Relaxed structures: Sr2CoPtO6

The outermost plane of O on both faces of a (100) film of Sr2CoPtO6 was replaced by S or Se. The film has 30 atoms in its cell. They relaxed, at the in-plane lattice that an earlier step gave it.

A (100) film of Sr2CoPtO6, about 8 Å thick, spin-polarized, relaxed in PBEsol:
30
Lattice="8.4983 0 0 0 5.2463 0 0 0 20.3105" pbc="T T F"
O 0 1.01 6.399
O 4.249 3.928 6.561
Sr 2.084 5.191 7.443
Sr 6.414 5.191 7.443
Pt 0 2.497 7.544
O 2.05 2.554 7.618
O 6.448 2.554 7.618
Co 4.249 2.678 7.663
O 4.249 0.978 8.341
O 0 4.289 8.492
O 4.249 3.532 9.246
O 0 1.575 9.328
Co 0 0 10.155
O 2.197 0 10.155
Pt 4.249 0 10.155
O 6.301 0 10.155
Sr 2.089 2.623 10.155
Sr 6.409 2.623 10.155
O 0 3.671 10.982
O 4.249 1.715 11.065
O 0 0.957 11.818
O 4.249 4.269 11.97
Co 4.249 2.568 12.648
O 2.05 2.693 12.692
O 6.448 2.693 12.692
Pt 0 2.749 12.766
Sr 2.084 0.055 12.867
Sr 6.414 0.055 12.867
O 4.249 1.318 13.75
O 0 4.236 13.912

A (100) film of Sr2CoPtO6, about 8 Å thick, spin-polarized, relaxed in r2SCAN (doubtful):
30
Lattice="8.4983 0 0 0 5.2463 0 0 0 20.3105" pbc="T T F"
O 0 0.99 6.358
O 4.249 3.895 6.407
Sr 2.124 5.151 7.393
Sr 6.374 5.151 7.393
Pt 0 2.471 7.49
O 2.015 2.511 7.572
O 6.483 2.511 7.572
Co 4.249 2.661 7.568
O 4.249 0.94 8.336
O 0 4.232 8.446
O 4.249 3.574 9.185
O 0 1.565 9.296
Co 0 0 10.155
O 2.219 0 10.155
Pt 4.249 0 10.155
O 6.279 0 10.155
Sr 2.114 2.623 10.155
Sr 6.384 2.623 10.155
O 0 3.681 11.014
O 4.249 1.673 11.126
O 0 1.015 11.864
O 4.249 4.306 11.974
Co 4.249 2.585 12.743
O 2.015 2.735 12.738
O 6.483 2.735 12.738
Pt 0 2.775 12.821
Sr 2.124 0.095 12.917
Sr 6.374 0.095 12.917
O 4.249 1.352 13.903
O 0 4.256 13.952

A (100) film of Sr2CoPtO6, about 8 Å thick, with S for the outermost O, spin-polarized, relaxed in PBEsol:
30
Lattice="8.4983 0 0 0 5.2463 0 0 0 20.5141" pbc="T T F"
S 0 1.214 5.78
S 4.249 3.619 5.914
Pt 0 2.438 7.576
Sr 2.112 5.139 7.619
Sr 6.387 5.139 7.619
Co 4.249 2.574 7.685
O 2.034 2.517 7.796
O 6.464 2.517 7.796
O 4.249 0.873 8.432
O 0 4.301 8.616
O 4.249 3.588 9.217
O 0 1.583 9.412
Co 0 0 10.257
O 2.204 0 10.257
Pt 4.249 0 10.257
O 6.295 0 10.257
Sr 2.107 2.623 10.257
Sr 6.391 2.623 10.257
O 0 3.663 11.102
O 4.249 1.658 11.297
O 0 0.945 11.899
O 4.249 4.373 12.082
O 2.034 2.729 12.718
O 6.464 2.729 12.718
Co 4.249 2.672 12.829
Sr 2.112 0.107 12.895
Sr 6.387 0.107 12.895
Pt 0 2.808 12.938
S 4.249 1.627 14.6
S 0 4.033 14.735

A (100) film of Sr2CoPtO6, about 8 Å thick, with S for the outermost O, spin-polarized, relaxed in r2SCAN:
30
Lattice="8.4983 0 0 0 5.2463 0 0 0 20.5141" pbc="T T F"
S 0 1.329 5.656
S 4.249 3.564 5.808
Pt 0 2.442 7.508
Co 4.249 2.591 7.641
Sr 2.127 5.142 7.58
Sr 6.371 5.142 7.58
O 1.998 2.542 7.769
O 6.5 2.542 7.769
O 4.249 0.887 8.426
O 0 4.277 8.61
O 4.249 3.61 9.185
O 0 1.579 9.348
Co 0 0 10.257
O 2.202 0 10.257
Pt 4.249 0 10.257
O 6.296 0 10.257
Sr 2.108 2.623 10.257
Sr 6.39 2.623 10.257
O 0 3.667 11.166
O 4.249 1.636 11.329
O 0 0.969 11.904
O 4.249 4.36 12.088
O 1.998 2.704 12.745
O 6.5 2.704 12.745
Sr 2.127 0.104 12.934
Sr 6.371 0.104 12.934
Co 4.249 2.655 12.874
Pt 0 2.804 13.006
S 4.249 1.682 14.706
S 0 3.918 14.858

A (100) film of Sr2CoPtO6, about 8 Å thick, with Se for the outermost O, spin-polarized, relaxed in PBEsol:
30
Lattice="8.4983 0 0 0 5.2463 0 0 0 20.5141" pbc="T T F"
Se 0 1.331 5.539
Se 4.249 3.51 5.713
Pt 0 2.451 7.54
Sr 2.105 5.149 7.64
Sr 6.393 5.149 7.64
Co 4.249 2.565 7.691
O 2.025 2.527 7.791
O 6.473 2.527 7.791
O 4.249 0.855 8.425
O 0 4.295 8.615
O 4.249 3.591 9.206
O 0 1.566 9.386
Co 0 0 10.257
O 2.203 0 10.257
Pt 4.249 0 10.257
O 6.295 0 10.257
Sr 2.09 2.623 10.257
Sr 6.408 2.623 10.257
O 0 3.68 11.128
O 4.249 1.655 11.308
O 0 0.952 11.899
O 4.249 4.391 12.09
O 2.025 2.719 12.723
O 6.473 2.719 12.723
Co 4.249 2.681 12.823
Sr 2.105 0.098 12.874
Sr 6.393 0.098 12.874
Pt 0 2.795 12.974
Se 4.249 1.737 14.801
Se 0 3.915 14.975

A (100) film of Sr2CoPtO6, about 8 Å thick, with Se for the outermost O, spin-polarized, relaxed in r2SCAN:
30
Lattice="8.4983 0 0 0 5.2463 0 0 0 20.5141" pbc="T T F"
Se 0 1.624 5.328
Se 4.249 3.394 5.618
Pt 0 2.456 7.441
Sr 2.096 5.155 7.628
Sr 6.402 5.155 7.628
O 2.007 2.508 7.74
O 6.491 2.508 7.74
Co 4.249 2.587 7.688
O 4.249 0.845 8.414
O 0 4.224 8.571
O 4.249 3.589 9.193
O 0 1.511 9.31
Co 0 0 10.257
O 2.209 0 10.257
Pt 4.249 0 10.257
O 6.289 0 10.257
Sr 2.047 2.623 10.257
Sr 6.452 2.623 10.257
O 0 3.736 11.204
O 4.249 1.657 11.321
O 0 1.023 11.943
O 4.249 4.401 12.1
O 2.007 2.738 12.774
Co 4.249 2.66 12.826
O 6.491 2.738 12.774
Sr 2.096 0.091 12.886
Sr 6.402 0.091 12.886
Pt 0 2.79 13.073
Se 4.249 1.852 14.896
Se 0 3.622 15.186
